Relaxed structures: V2RhPt

One point defect at a time was put into V2RhPt: V vacancy; V-on-Rh antisite. The perfect cell has 32 atoms. Its lattice was held, and the atoms relaxed.

A neutral V vacancy in V2RhPt (Cmmm), 32-atom cell, relaxed in r2SCAN:
{"group": "C2/m", "cell": {"a": 10.795, "b": 10.77, "c": 9.269, "beta": 125.61}, "sites": [["Pt", "8j", 0.2477, 0.3757, 0.7473], ["Pt", "8j", 0.2488, 0.1248, 0.7498], ["Rh", "8j", 0.0003, 0.3751, 0.2497], ["Rh", "8j", 0.0011, 0.1244, 0.2522], ["V", "2a", 0, 0, 0], ["V", "2b", 0, 0.5, 0], ["V", "2c", 0, 0, 0.5], ["V", "4e", 0.25, 0.25, 0], ["V", "4f", 0.25, 0.25, 0.5], ["V", "4g", 0, 0.2501, 0], ["V", "4h", 0, 0.2516, 0.5], ["V", "4i", 0.2468, 0.5, 0.498], ["V", "4i", 0.2491, 0.5, 0.997]]}

A neutral V vacancy in V2RhPt (Cmmm), 32-atom cell, relaxed in PBEsol:
{"group": "C2/m", "cell": {"a": 10.733, "b": 10.715, "c": 9.219, "beta": 125.6}, "sites": [["Pt", "8j", 0.2483, 0.3756, 0.7482], ["Pt", "8j", 0.2487, 0.1248, 0.7495], ["Rh", "8j", 0.0001, 0.3751, 0.751], ["Rh", "8j", 0.0012, 0.1243, 0.2525], ["V", "2a", 0, 0, 0], ["V", "2b", 0, 0.5, 0], ["V", "2c", 0, 0, 0.5], ["V", "4e", 0.25, 0.25, 0], ["V", "4f", 0.25, 0.25, 0.5], ["V", "4g", 0, 0.2499, 0], ["V", "4h", 0, 0.2515, 0.5], ["V", "4i", 0.2471, 0.5, 0.4981], ["V", "4i", 0.249, 0.5, 0.997]]}

A neutral V-on-Rh antisite in V2RhPt (Cmmm), 32-atom cell, relaxed in r2SCAN:
{"group": "Fmmm", "cell": {"a": 10.77, "b": 10.795, "c": 15.071}, "sites": [["Pt", "8d", 0.25, 0, 0.25], ["Pt", "8e", 0.25, 0.25, 0], ["Pt", "8h", 0, 0.2477, 0.5], ["Pt", "8i", 0, 0, 0.2525], ["Rh", "4a", 0, 0, 0], ["Rh", "8c", 0, 0.25, 0.25], ["Rh", "8f", 0.25, 0.25, 0.25], ["Rh", "8g", 0.2447, 0, 0.5], ["V", "4b", 0, 0, 0.5], ["V", "32p", 0.123, 0.1224, 0.1238], ["V", "32p", 0.127, 0.1286, 0.3724]]}

A neutral V-on-Rh antisite in V2RhPt (Cmmm), 32-atom cell, relaxed in PBEsol:
{"group": "Fmmm", "cell": {"a": 10.715, "b": 10.733, "c": 14.993}, "sites": [["Pt", "8d", 0.25, 0, 0.25], ["Pt", "8e", 0.25, 0.25, 0], ["Pt", "8h", 0, 0.2484, 0.5], ["Pt", "8i", 0, 0, 0.2517], ["Rh", "4a", 0, 0, 0], ["Rh", "8c", 0, 0.25, 0.25], ["Rh", "8f", 0.25, 0.25, 0.25], ["Rh", "8g", 0.246, 0, 0.5], ["V", "4b", 0, 0, 0.5], ["V", "32p", 0.1235, 0.1231, 0.1241], ["V", "32p", 0.1264, 0.1277, 0.3729]]}
